Computed properties of Cs2Rb2BeAsP (R3m)

This crystal was derived from Cs2Rb2BeP2 (R-3m) by replacing 50% of the P by As in an ordered pattern.

Structure relaxed by r2SCAN in our DFT code. Relaxed separately: the hybrid HSE06 (our DFT code) and PBEsol (VASP).

Computing times, on virtual CPUs of a shared AMD EPYC server
Method | k-points | One run
r2SCAN (our DFT code) | 5×5×5 | 56 s on 1 CPU
PBEsol (VASP) | 5×5×5 | not given
r2SCAN+D4 (VASP) | 5×5×5 | not given
RS-DDH (VASP) | 3×3×3 | not given
HSE06 (our DFT code) | 3×3×3 | 69 s on 1 CPU
One run is the wall time to compute the 7-atom cell from scratch, at fixed geometry with those k-points, plus any analysis of its bands, orbitals and charges, which differs between methods. One run of RS-DDH (VASP) leaves out the run for its permittivity. Semilocal runs correct the energies, forces and stresses of HSE06 (our DFT code) for a coarse k-mesh, and a single run's time leaves them out.

The formation energy's elemental references include orthorhombic P. The HSE06 k-mesh is coarse, which can put its gap about 0.05 eV off.

Property | Method and value
Band gap (eV) | r2SCAN gives 1.16, HSE06 gives 1.41, PBEsol gives 0.83
Formation energy (eV/atom) | r2SCAN gives −0.526, HSE06 gives −0.424, PBEsol gives −0.366
Volume per atom (Å³) | r2SCAN gives 39.93, HSE06 gives 40.10, PBEsol gives 38.29
Mean static permittivity | r2SCAN gives 8.5
Bulk modulus (GPa) | HSE06 gives 15, PBEsol gives 15
Harmonic-mean electron mass (m_e) | r2SCAN gives 0.309, HSE06 gives 0.293, PBEsol gives 0.275

In r2SCAN the gap is indirect; the valence edge is mainly As p and P p; the conduction edge is mainly Cs s and Rb s. The hybrid RS-DDH in the program VASP disagrees on the band gap, giving 2.02 eV.

At 0 K, r2SCAN finds no imaginary vibration at the zone centre.

data_Cs2Rb2BeAsP
_symmetry_space_group_name_H-M 'R3m'
_symmetry_Int_Tables_number 160
_cell_length_a 5.945
_cell_length_b 5.945
_cell_length_c 27.4
_cell_angle_alpha 90
_cell_angle_beta 90
_cell_angle_gamma 120
loop_
_atom_site_label
_atom_site_fract_x
_atom_site_fract_y
_atom_site_fract_z
Be1 0 0 0.0019
As1 0 0 0.926
P1 0 0 0.0742
Rb1 0 0 0.6304
Rb2 0 0 0.3702
Cs1 0 0 0.7908
Cs2 0 0 0.2066